Relaxed structures: H4FeO2Cl2

Biaxial strain was applied to H4FeO2Cl2 in the (010) plane. Positive strain is tensile. The atoms and the rest of the lattice relaxed, so that the only stress is the imposed one.

H4FeO2Cl2 (C2/m), spin-polarized, relaxed in PBEsol:
{"group": "C2/m", "cell": {"a": 7.497, "b": 8.389, "c": 3.454, "beta": 99.96}, "sites": [["Cl", "4i", 0.2372, 0, 0.5826], ["Fe", "2a", 0, 0, 0], ["H", "8j", 0.0912, 0.3118, 0.1584], ["O", "4g", 0, 0.2418, 0]]}

H4FeO2Cl2 (C2/m), +0.5% biaxial strain in the (010) plane, spin-polarized, relaxed in PBEsol:
{"group": "C2/m", "cell": {"a": 7.535, "b": 8.351, "c": 3.471, "beta": 99.97}, "sites": [["Cl", "4i", 0.2357, 0, 0.5826], ["Fe", "2a", 0, 0, 0], ["H", "8j", 0.0911, 0.3128, 0.1572], ["O", "4g", 0, 0.2427, 0]]}

H4FeO2Cl2 (C2/m), +1% biaxial strain in the (010) plane, spin-polarized, relaxed in PBEsol:
{"group": "C2/m", "cell": {"a": 7.572, "b": 8.312, "c": 3.488, "beta": 99.97}, "sites": [["Cl", "4i", 0.2342, 0, 0.5825], ["Fe", "2a", 0, 0, 0], ["H", "8j", 0.091, 0.314, 0.156], ["O", "4g", 0, 0.2437, 0]]}

H4FeO2Cl2 (C2/m), +1.5% biaxial strain in the (010) plane, spin-polarized, relaxed in PBEsol:
{"group": "C2/m", "cell": {"a": 7.61, "b": 8.274, "c": 3.505, "beta": 99.97}, "sites": [["Cl", "4i", 0.2326, 0, 0.5826], ["Fe", "2a", 0, 0, 0], ["H", "8j", 0.0908, 0.3151, 0.1548], ["O", "4g", 0, 0.2446, 0]]}

H4FeO2Cl2 (C2/m), +1.5% biaxial strain in the (010) plane, other dimensions held, spin-polarized, relaxed in PBEsol:
{"group": "C2/m", "cell": {"a": 7.61, "b": 8.389, "c": 3.505, "beta": 99.97}, "sites": [["Cl", "4i", 0.2328, 0, 0.5848], ["Fe", "2a", 0, 0, 0], ["H", "8j", 0.0907, 0.3123, 0.1542], ["O", "4g", 0, 0.2426, 0]]}
